Relaxed structures: Ti4VN5

In Ti4VN5, every Ti atom was replaced by Cr, Zr or Hf. Each began in the structure of Ti4VN5, and the atoms and the lattice relaxed within its symmetry.

Ti4VN5 (R-3m), relaxed in PBEsol (VASP):
{"group": "R-3m", "cell": {"a": 2.958, "c": 36.147}, "sites": [["N", "3b", 0, 0, 0.5], ["N", "6c", 0, 0, 0.099], ["N", "6c", 0, 0, 0.3012], ["Ti", "6c", 0, 0, 0.2002], ["Ti", "6c", 0, 0, 0.3986], ["V", "3a", 0, 0, 0]]}

Hf4VN5 (R-3m), held on the lattice of Ti4VN5, relaxed in PBEsol (VASP):
{"group": "R-3m", "cell": {"a": 2.957, "c": 36.147}, "sites": [["Hf", "6c", 0, 0, 0.2012], ["Hf", "6c", 0, 0, 0.3957], ["N", "3b", 0, 0, 0.5], ["N", "6c", 0, 0, 0.097], ["N", "6c", 0, 0, 0.3046], ["V", "3a", 0, 0, 0]]}
